Relaxed structures: HfSn3S6Se2

One point defect at a time was put into HfSn3S6Se2: S vacancy (site 2 of 6); S-on-Sn antisite (site 3 of 3). The perfect cell has 36 atoms. Its lattice was held, and the atoms relaxed.

HfSn3S6Se2 (P3m1), relaxed in r2SCAN+D3(BJ) (VASP):
{"group": "P3m1", "cell": {"a": 3.69, "c": 24.096}, "sites": [["Hf", "1a", 0, 0, 0.4365], ["S", "1a", 0, 0, 0.1326], ["S", "1a", 0, 0, 0.6224], ["S", "1b", "1/3", "2/3", 0.3784], ["S", "1c", "2/3", "1/3", 0.2531], ["S", "1c", "2/3", "1/3", 0.4947], ["S", "1c", "2/3", "1/3", 0.7429], ["Se", "1b", "1/3", "2/3", 0.8708], ["Se", "1c", "2/3", "1/3", 0.005], ["Sn", "1a", 0, 0, 0.9379], ["Sn", "1b", "1/3", "2/3", 0.1929], ["Sn", "1b", "1/3", "2/3", 0.6826]]}

A neutral S vacancy (site 2 of 6) in HfSn3S6Se2 (P3m1), 36-atom cell, relaxed in r2SCAN+D3(BJ) (VASP):
35
Lattice="5.5355 3.1959 0 5.5355 -3.1959 0 0 0 -24.0959" pbc="T T T"
Sn 3.655 -0.023 -22.561
Sn 7.338 -0.025 -22.579
Sn 11.034 -0.019 -22.561
Se 7.333 -2.142 -20.954
Se 5.503 1.03 -20.954
Se 9.185 1.041 -20.935
S 3.611 1.644 -17.966
S 6.92 2.305 -17.966
Sn 3.711 -2.119 -17.071
Sn 1.959 0.857 -16.24
Sn 5.412 1.268 -16.24
S 7.418 0.021 -15.362
S 5.501 -3.075 -14.921
S 3.778 -0.091 -14.921
S 1.911 -1.03 -11.92
S 5.606 -1.025 -11.918
S 9.29 -1.026 -11.92
Hf 0.066 0.038 -10.52
Hf 3.756 0.038 -10.52
Hf 7.448 0.039 -10.519
S 3.759 -2.091 -9.116
S 1.911 1.102 -9.117
S 5.6 1.104 -9.117
S 1.867 -1.053 -6.092
S 5.557 -1.053 -6.092
S 3.712 2.143 -6.092
Sn 3.711 -2.119 -4.641
Sn 1.866 1.077 -4.642
Sn 5.556 1.077 -4.642
S 0.019 0.01 -3.189
S 3.709 0.012 -3.189
S 7.399 0.011 -3.188
Se 5.49 -1.092 -0.094
Se 3.66 2.111 -0.084
Se 7.348 2.114 -0.084

A neutral S vacancy (site 2 of 6) in HfSn3S6Se2 (P3m1), 36-atom cell, relaxed in rev-vdW-DF2 (VASP):
35
Lattice="5.5642 3.2125 0 5.5642 -3.2125 0 0 0 -23.8764" pbc="T T T"
Sn 3.683 -0.019 -22.352
Sn 7.382 -0.021 -22.383
Sn 11.099 -0.014 -22.352
Se 7.375 -2.141 -20.719
Se 5.543 1.032 -20.719
Se 9.236 1.049 -20.698
S 3.628 1.633 -17.852
S 6.938 2.325 -17.852
Sn 3.735 -2.127 -16.954
Sn 1.962 0.87 -16.096
Sn 5.444 1.264 -16.096
S 7.477 0.033 -15.184
S 5.503 -3.084 -14.771
S 3.79 -0.117 -14.771
S 1.921 -1.035 -11.837
S 5.635 -1.03 -11.834
S 9.338 -1.032 -11.837
Hf 0.066 0.038 -10.428
Hf 3.775 0.038 -10.428
Hf 7.487 0.039 -10.43
S 3.777 -2.103 -9.018
S 1.921 1.107 -9.019
S 5.629 1.11 -9.019
S 1.874 -1.061 -6.062
S 5.582 -1.06 -6.061
S 9.292 -1.059 -6.062
Sn 3.726 -2.132 -4.584
Sn 1.872 1.081 -4.586
Sn 5.581 1.081 -4.586
S 0.016 0.008 -3.105
S 3.724 0.01 -3.105
S 7.434 0.009 -3.103
Se 5.521 -1.096 -0.143
Se 3.692 2.125 -0.129
Se 7.396 2.135 -0.129

A neutral S-on-Sn antisite (site 3 of 3) in HfSn3S6Se2 (P3m1), 36-atom cell, relaxed in r2SCAN+D3(BJ) (VASP):
{"group": "P31m", "cell": {"a": 6.392, "c": 24.096}, "sites": [["Hf", "3c", 0, 0.3331, 0.5648], ["S", "1a", 0, 0, 0.6227], ["S", "1a", 0, 0, 0.807], ["S", "2b", "1/3", "2/3", 0.6231], ["S", "3c", 0, 0.321, 0.8658], ["S", "3c", 0, 0.3334, 0.3777], ["S", "3c", 0, 0.6664, 0.5066], ["S", "3c", 0, 0.6667, 0.2571], ["S", "3c", 0, 0.6802, 0.7488], ["Se", "1a", 0, 0, 0.1275], ["Se", "2b", "1/3", "2/3", 0.1277], ["Se", "3c", 0, 0.6662, 0.9933], ["Sn", "1a", 0, 0, 0.3175], ["Sn", "2b", "1/3", "2/3", 0.3175], ["Sn", "2b", "1/3", "2/3", 0.8074], ["Sn", "3c", 0, 0.3337, 0.0605]]}

A neutral S-on-Sn antisite (site 3 of 3) in HfSn3S6Se2 (P3m1), 36-atom cell, relaxed in rev-vdW-DF2 (VASP):
{"group": "P31m", "cell": {"a": 6.425, "c": 23.876}, "sites": [["Hf", "3c", 0, 0.3331, 0.565], ["S", "1a", 0, 0, 0.6237], ["S", "1a", 0, 0, 0.8078], ["S", "2b", "1/3", "2/3", 0.6242], ["S", "3c", 0, 0.3199, 0.8681], ["S", "3c", 0, 0.3334, 0.379], ["S", "3c", 0, 0.6663, 0.506], ["S", "3c", 0, 0.6668, 0.2551], ["S", "3c", 0, 0.6805, 0.7479], ["Se", "1a", 0, 0, 0.1288], ["Se", "2b", "1/3", "2/3", 0.1291], ["Se", "3c", 0, 0.6659, 0.9908], ["Sn", "1a", 0, 0, 0.3172], ["Sn", "2b", "1/3", "2/3", 0.3172], ["Sn", "2b", "1/3", "2/3", 0.808], ["Sn", "3c", 0, 0.3338, 0.06]]}
